Relaxed structures: HfCo3P2

In HfCo3P2, every Hf atom was replaced by Sc, Zr or Lu. Each began in the structure of HfCo3P2, and the atoms and the lattice relaxed within its symmetry.

LuCo3P2 (P6/mmm), held on the lattice of HfCo3P2, spin-polarized, relaxed in PBE (VASP):
{"group": "P6/mmm", "cell": {"a": 4.984, "c": 3.44}, "sites": [["Co", "3g", 0, 0.5, 0.5], ["Lu", "1a", 0, 0, 0], ["P", "2c", "1/3", "2/3", 0]]}
